Relaxed structures: Pb4CdSTe4

Biaxial strain was applied to Pb4CdSTe4 in the (0001) plane. Positive strain is tensile. Indices refer to the conventional cell of the ordered crystal (R-3m). The atoms and the rest of the lattice relaxed, so that the only stress is the imposed one.

Pb4CdSTe4 (R-3m), relaxed in LDA (SIESTA):
{"group": "R-3m", "cell": {"a": 4.402, "c": 53.573}, "sites": [["Cd", "3a", 0, 0, 0], ["Pb", "6c", 0, 0, 0.1956], ["Pb", "6c", 0, 0, 0.3996], ["S", "3b", 0, 0, 0.5], ["Te", "6c", 0, 0, 0.1019], ["Te", "6c", 0, 0, 0.3034]]}

Pb4CdSTe4 (R-3m), -1.6% biaxial strain in the (0001) plane, relaxed in HSE06 (our DFT code):
{"group": "R-3m", "cell": {"a": 4.397, "c": 55.527}, "sites": [["Cd", "3a", 0, 0, 0], ["Pb", "6c", 0, 0, 0.1958], ["Pb", "6c", 0, 0, 0.3997], ["S", "3b", 0, 0, 0.5], ["Te", "6c", 0, 0, 0.1018], ["Te", "6c", 0, 0, 0.3031]]}

Pb4CdSTe4 (R-3m), -1.6% biaxial strain in the (0001) plane, relaxed in PBEsol (our DFT code):
{"group": "R-3m", "cell": {"a": 4.349, "c": 54.896}, "sites": [["Cd", "3a", 0, 0, 0], ["Pb", "6c", 0, 0, 0.1956], ["Pb", "6c", 0, 0, 0.3997], ["S", "3b", 0, 0, 0.5], ["Te", "6c", 0, 0, 0.1019], ["Te", "6c", 0, 0, 0.3033]]}

Pb4CdSTe4 (R-3m), -1.6% biaxial strain in the (0001) plane, relaxed in r2SCAN (our DFT code):
{"group": "R-3m", "cell": {"a": 4.406, "c": 55.66}, "sites": [["Cd", "3a", 0, 0, 0], ["Pb", "6c", 0, 0, 0.1958], ["Pb", "6c", 0, 0, 0.3997], ["S", "3b", 0, 0, 0.5], ["Te", "6c", 0, 0, 0.1019], ["Te", "6c", 0, 0, 0.3031]]}

Pb4CdSTe4 (R-3m), -1.6% biaxial strain in the (0001) plane, relaxed in LDA (SIESTA):
{"group": "R-3m", "cell": {"a": 4.332, "c": 54.573}, "sites": [["Cd", "3a", 0, 0, 0], ["Pb", "6c", 0, 0, 0.1957], ["Pb", "6c", 0, 0, 0.3995], ["S", "3b", 0, 0, 0.5], ["Te", "6c", 0, 0, 0.1018], ["Te", "6c", 0, 0, 0.3034]]}

Pb4CdSTe4 (R-3m), -0.8% biaxial strain in the (0001) plane, relaxed in HSE06 (our DFT code):
{"group": "R-3m", "cell": {"a": 4.432, "c": 55.073}, "sites": [["Cd", "3a", 0, 0, 0], ["Pb", "6c", 0, 0, 0.1958], ["Pb", "6c", 0, 0, 0.3997], ["S", "3b", 0, 0, 0.5], ["Te", "6c", 0, 0, 0.1018], ["Te", "6c", 0, 0, 0.3031]]}

Pb4CdSTe4 (R-3m), -0.8% biaxial strain in the (0001) plane, relaxed in PBEsol (our DFT code):
{"group": "R-3m", "cell": {"a": 4.384, "c": 54.405}, "sites": [["Cd", "3a", 0, 0, 0], ["Pb", "6c", 0, 0, 0.1956], ["Pb", "6c", 0, 0, 0.3997], ["S", "3b", 0, 0, 0.5], ["Te", "6c", 0, 0, 0.1019], ["Te", "6c", 0, 0, 0.3033]]}

Pb4CdSTe4 (R-3m), -0.8% biaxial strain in the (0001) plane, relaxed in r2SCAN (our DFT code):
{"group": "R-3m", "cell": {"a": 4.442, "c": 55.198}, "sites": [["Cd", "3a", 0, 0, 0], ["Pb", "6c", 0, 0, 0.1957], ["Pb", "6c", 0, 0, 0.3997], ["S", "3b", 0, 0, 0.5], ["Te", "6c", 0, 0, 0.1019], ["Te", "6c", 0, 0, 0.3031]]}

Pb4CdSTe4 (R-3m), -0.8% biaxial strain in the (0001) plane, relaxed in LDA (SIESTA):
{"group": "R-3m", "cell": {"a": 4.367, "c": 54.072}, "sites": [["Cd", "3a", 0, 0, 0], ["Pb", "6c", 0, 0, 0.1957], ["Pb", "6c", 0, 0, 0.3996], ["S", "3b", 0, 0, 0.5], ["Te", "6c", 0, 0, 0.1018], ["Te", "6c", 0, 0, 0.3034]]}

Pb4CdSTe4 (R-3m), +0.8% biaxial strain in the (0001) plane, relaxed in HSE06 (our DFT code):
{"group": "R-3m", "cell": {"a": 4.504, "c": 54.162}, "sites": [["Cd", "3a", 0, 0, 0], ["Pb", "6c", 0, 0, 0.1957], ["Pb", "6c", 0, 0, 0.3997], ["S", "3b", 0, 0, 0.5], ["Te", "6c", 0, 0, 0.1018], ["Te", "6c", 0, 0, 0.3031]]}

Pb4CdSTe4 (R-3m), +0.8% biaxial strain in the (0001) plane, relaxed in PBEsol (our DFT code):
{"group": "R-3m", "cell": {"a": 4.455, "c": 53.405}, "sites": [["Cd", "3a", 0, 0, 0], ["Pb", "6c", 0, 0, 0.1954], ["Pb", "6c", 0, 0, 0.3997], ["S", "3b", 0, 0, 0.5], ["Te", "6c", 0, 0, 0.102], ["Te", "6c", 0, 0, 0.3033]]}

Pb4CdSTe4 (R-3m), +0.8% biaxial strain in the (0001) plane, relaxed in r2SCAN (our DFT code):
{"group": "R-3m", "cell": {"a": 4.514, "c": 54.272}, "sites": [["Cd", "3a", 0, 0, 0], ["Pb", "6c", 0, 0, 0.1956], ["Pb", "6c", 0, 0, 0.3998], ["S", "3b", 0, 0, 0.5], ["Te", "6c", 0, 0, 0.102], ["Te", "6c", 0, 0, 0.3031]]}

Pb4CdSTe4 (R-3m), +0.8% biaxial strain in the (0001) plane, relaxed in LDA (SIESTA):
{"group": "R-3m", "cell": {"a": 4.438, "c": 53.067}, "sites": [["Cd", "3a", 0, 0, 0], ["Pb", "6c", 0, 0, 0.1955], ["Pb", "6c", 0, 0, 0.3996], ["S", "3b", 0, 0, 0.5], ["Te", "6c", 0, 0, 0.1019], ["Te", "6c", 0, 0, 0.3034]]}

Pb4CdSTe4 (R-3m), +1.6% biaxial strain in the (0001) plane, relaxed in HSE06 (our DFT code):
{"group": "R-3m", "cell": {"a": 4.54, "c": 53.704}, "sites": [["Cd", "3a", 0, 0, 0], ["Pb", "6c", 0, 0, 0.1957], ["Pb", "6c", 0, 0, 0.3998], ["S", "3b", 0, 0, 0.5], ["Te", "6c", 0, 0, 0.1018], ["Te", "6c", 0, 0, 0.3031]]}

Pb4CdSTe4 (R-3m), +1.6% biaxial strain in the (0001) plane, relaxed in PBEsol (our DFT code):
{"group": "R-3m", "cell": {"a": 4.49, "c": 52.899}, "sites": [["Cd", "3a", 0, 0, 0], ["Pb", "6c", 0, 0, 0.1954], ["Pb", "6c", 0, 0, 0.3998], ["S", "3b", 0, 0, 0.5], ["Te", "6c", 0, 0, 0.102], ["Te", "6c", 0, 0, 0.3033]]}

Pb4CdSTe4 (R-3m), +1.6% biaxial strain in the (0001) plane, relaxed in r2SCAN (our DFT code):
{"group": "R-3m", "cell": {"a": 4.55, "c": 53.807}, "sites": [["Cd", "3a", 0, 0, 0], ["Pb", "6c", 0, 0, 0.1956], ["Pb", "6c", 0, 0, 0.3998], ["S", "3b", 0, 0, 0.5], ["Te", "6c", 0, 0, 0.102], ["Te", "6c", 0, 0, 0.303]]}

Pb4CdSTe4 (R-3m), +1.6% biaxial strain in the (0001) plane, relaxed in LDA (SIESTA):
{"group": "R-3m", "cell": {"a": 4.473, "c": 52.561}, "sites": [["Cd", "3a", 0, 0, 0], ["Pb", "6c", 0, 0, 0.1955], ["Pb", "6c", 0, 0, 0.3996], ["S", "3b", 0, 0, 0.5], ["Te", "6c", 0, 0, 0.1019], ["Te", "6c", 0, 0, 0.3034]]}

Pb4CdSTe4 (R-3m), +1.6% biaxial strain in the (0001) plane, other dimensions held, relaxed in HSE06 (our DFT code):
{"group": "R-3m", "cell": {"a": 4.54, "c": 54.613}, "sites": [["Cd", "3a", 0, 0, 0], ["Pb", "6c", 0, 0, 0.1958], ["Pb", "6c", 0, 0, 0.3997], ["S", "3b", 0, 0, 0.5], ["Te", "6c", 0, 0, 0.1018], ["Te", "6c", 0, 0, 0.3031]]}

Pb4CdSTe4 (R-3m), +1.6% biaxial strain in the (0001) plane, other dimensions held, relaxed in PBEsol (our DFT code):
{"group": "R-3m", "cell": {"a": 4.49, "c": 53.907}, "sites": [["Cd", "3a", 0, 0, 0], ["Pb", "6c", 0, 0, 0.1955], ["Pb", "6c", 0, 0, 0.3997], ["S", "3b", 0, 0, 0.5], ["Te", "6c", 0, 0, 0.1019], ["Te", "6c", 0, 0, 0.3033]]}

Pb4CdSTe4 (R-3m), +1.6% biaxial strain in the (0001) plane, other dimensions held, relaxed in r2SCAN (our DFT code):
{"group": "R-3m", "cell": {"a": 4.55, "c": 54.735}, "sites": [["Cd", "3a", 0, 0, 0], ["Pb", "6c", 0, 0, 0.1957], ["Pb", "6c", 0, 0, 0.3998], ["S", "3b", 0, 0, 0.5], ["Te", "6c", 0, 0, 0.1019], ["Te", "6c", 0, 0, 0.3031]]}

Pb4CdSTe4 (R-3m), +1.6% biaxial strain in the (0001) plane, other dimensions held, relaxed in LDA (SIESTA):
{"group": "R-3m", "cell": {"a": 4.473, "c": 53.569}, "sites": [["Cd", "3a", 0, 0, 0], ["Pb", "6c", 0, 0, 0.1956], ["Pb", "6c", 0, 0, 0.3996], ["S", "3b", 0, 0, 0.5], ["Te", "6c", 0, 0, 0.1018], ["Te", "6c", 0, 0, 0.3034]]}
